Computed properties of Y3Sc4AlN8 (Pm)

This crystal was built from Y3Sc4InN8 (Pm; itself made from ScN by substitution) by replacing In by Al.

Method
Structure relaxed by PBE in the program VASP. Also run on that structure: the hybrid PBE0 (VASP) and r2SCAN (VASP). Relaxed separately: the machine-learned potential PET-OMat-S.

Computing times, on virtual CPUs of a shared server
Method | k-points | One run
PBE (VASP) | 4×7×2 | 2.5 min on 2 CPUs
r2SCAN (VASP) | 4×7×2 | 3.4 min on 4 CPUs
PBE0 (VASP) | 2×4×1 | 6.4 min on 4 CPUs
PET-OMat-S | n/a | under 1 s on 1 CPU
One run is the wall time to compute the 16-atom cell from scratch, at fixed geometry with those k-points, plus any analysis of its bands, orbitals and charges, which differs between methods.

Structure
The crystal is monoclinic (Pm). Its primitive cell in POSCAR format:
Y3Sc4AlN8
1.0
-5.7584 0 -0.0531
0 3.2562 0
1.8198 0 -10.6497
N Sc Y Al
8 4 3 1
Direct
0.3621 0 0.1232
0.6163 0.5 0.3767
0.8742 0 0.6394
0.1154 0.5 0.8693
0.8882 0.5 0.1168
0.1181 0 0.3776
0.3327 0.5 0.6261
0.6505 0 0.8588
0.0105 0 0.9996
0.2496 0.5 0.2504
0.9998 0.5 0.5043
0.2339 0 0.7441
0.4996 0 0.5119
0.5057 0.5 0.9873
0.7515 0 0.2501
0.7918 0.5 0.7645

Y has 6 N at 2.33 to 2.44 Å; Sc has 6 N at 2.14 to 2.52 Å; Al has 5 N at 2.02 to 2.22 Å.

Properties
Property | Method and value
Band gap (eV) | PBE gives 0.28, PBE0 gives 2.00, r2SCAN gives 0.66
Formation energy (eV/atom) | PBE gives −1.648, PET-OMat-S gives −1.705
Volume per atom (Å³) | PBE gives 12.50, PET-OMat-S gives 12.50
Bulk modulus (GPa) | PET-OMat-S gives 163

The PBE gap is so narrow that the bands may be crossed or inverted.

Stability
At 0 K, PET-OMat-S finds no imaginary vibration in a supercell of 32 atoms.